Relaxed structures: Y3Ni2Zn

Films of Y3Ni2Zn with (101) faces were cut to different thicknesses. Each has the bulk's composition, and bare surfaces. Indices refer to the conventional cell of the ordered crystal (P4/mmm). On the cubic axes of the simpler crystal in which Ni and Zn aren't told apart, (101) is of the type {310}. The in-plane lattice was held at the bulk's, and all atoms relaxed.

Y3Ni2Zn (P4/mmm), relaxed in PBEsol:
{"group": "P4/mmm", "cell": {"a": 3.397, "c": 10.171}, "sites": [["Ni", "2h", 0.5, 0.5, 0.163], ["Y", "1a", 0, 0, 0], ["Y", "2g", 0, 0, 0.32], ["Zn", "1d", 0.5, 0.5, 0.5]]}

The (101) surface of Y3Ni2Zn (P4/mmm), 6.5 Å film, relaxed in r2SCAN:
12
Lattice="10.8551 0 0 0 3.4326 0 0 0 18.4008" pbc="T T F"
Y 6.588 0 6.514
Ni 1.346 1.716 7.088
Zn 3.992 1.716 7.171
Y 9.894 0 7.644
Ni 7.727 1.716 8.461
Y 2.079 0 8.902
Y 5.481 0 9.499
Ni 10.688 1.716 9.94
Y 8.521 0 10.756
Zn 3.568 1.716 11.23
Ni 6.214 1.716 11.312
Y 0.972 0 11.886

The (101) surface of Y3Ni2Zn (P4/mmm), 6.5 Å film, relaxed in PBEsol:
12
Lattice="10.7239 0 0 0 3.3966 0 0 0 18.4008" pbc="T T F"
Y 6.506 0 6.529
Ni 1.278 1.698 7.158
Zn 3.922 1.698 7.187
Y 9.761 0 7.655
Ni 7.606 1.698 8.483
Y 2.057 0 8.939
Y 5.412 0 9.461
Ni 10.587 1.698 9.918
Y 8.431 0 10.746
Zn 3.547 1.698 11.214
Ni 6.191 1.698 11.243
Y 0.963 0 11.872

The (101) surface of Y3Ni2Zn (P4/mmm), 9.7 Å film, relaxed in r2SCAN:
18
Lattice="10.8551 0 0 0 3.4326 0 0 0 21.6271" pbc="T T F"
Y 6.47 0 6.546
Ni 0.898 1.716 6.972
Y 9.714 0 7.598
Zn 4.326 1.716 7.569
Ni 7.539 1.716 8.439
Y 2.094 0 8.605
Ni 10.806 1.716 9.587
Y 5.573 0 9.812
Y 8.658 0 10.814
Zn 3.231 1.716 10.814
Y 0.889 0 11.815
Ni 6.511 1.716 12.04
Y 4.367 0 13.022
Ni 9.778 1.716 13.188
Y 7.603 0 14.029
Zn 2.136 1.716 14.058
Ni 5.563 1.716 14.655
Y 10.847 0 15.081

The (101) surface of Y3Ni2Zn (P4/mmm), 9.7 Å film, relaxed in PBEsol:
18
Lattice="10.7239 0 0 0 3.3966 0 0 0 21.6271" pbc="T T F"
Y 6.401 0 6.584
Ni 0.915 1.698 7.024
Y 9.602 0 7.626
Zn 4.218 1.698 7.551
Ni 7.446 1.698 8.464
Y 2.053 0 8.658
Ni 10.664 1.698 9.626
Y 5.502 0 9.785
Y 8.554 0 10.814
Zn 3.192 1.698 10.814
Y 0.882 0 11.842
Ni 6.444 1.698 12.002
Y 4.331 0 12.969
Ni 9.662 1.698 13.163
Y 7.505 0 14.001
Zn 2.165 1.698 14.076
Ni 5.469 1.698 14.603
Y 10.706 0 15.044

The (101) surface of Y3Ni2Zn (P4/mmm), 12.9 Å film, relaxed in r2SCAN:
24
Lattice="10.8551 0 0 0 3.4326 0 0 0 24.8533" pbc="T T F"
Y 6.412 0 6.604
Ni 1.155 1.716 7.022
Zn 3.938 1.716 7.174
Y 9.784 0 7.526
Ni 7.601 1.716 8.439
Y 2.077 0 8.751
Ni 10.696 1.716 9.569
Y 5.466 0 9.731
Y 8.578 0 10.748
Zn 3.224 1.716 11.015
Y 0.811 0 11.795
Ni 6.501 1.716 11.88
Ni 9.717 1.716 12.973
Y 4.552 0 13.058
Zn 2.139 1.716 13.838
Y 7.64 0 14.105
Y 10.752 0 15.122
Ni 5.522 1.716 15.284
Y 3.286 0 16.102
Ni 8.617 1.716 16.414
Y 6.434 0 17.327
Zn 1.425 1.716 17.68
Ni 4.208 1.716 17.832
Y 9.807 0 18.249

The (101) surface of Y3Ni2Zn (P4/mmm), 12.9 Å film, relaxed in PBEsol:
24
Lattice="10.7239 0 0 0 3.3966 0 0 0 24.8533" pbc="T T F"
Y 6.339 0 6.658
Ni 1.129 1.698 7.077
Zn 3.878 1.698 7.231
Y 9.657 0 7.561
Ni 7.5 1.698 8.493
Y 2.039 0 8.799
Ni 10.543 1.698 9.593
Y 5.393 0 9.743
Y 8.471 0 10.767
Zn 3.189 1.698 11.031
Y 0.795 0 11.799
Ni 6.39 1.698 11.853
Ni 9.632 1.698 13
Y 4.503 0 13.055
Zn 2.109 1.698 13.822
Y 7.551 0 14.086
Y 10.63 0 15.111
Ni 5.479 1.698 15.261
Y 3.259 0 16.055
Ni 8.522 1.698 16.36
Y 6.365 0 17.293
Zn 1.42 1.698 17.622
Ni 4.17 1.698 17.776
Y 9.683 0 18.195
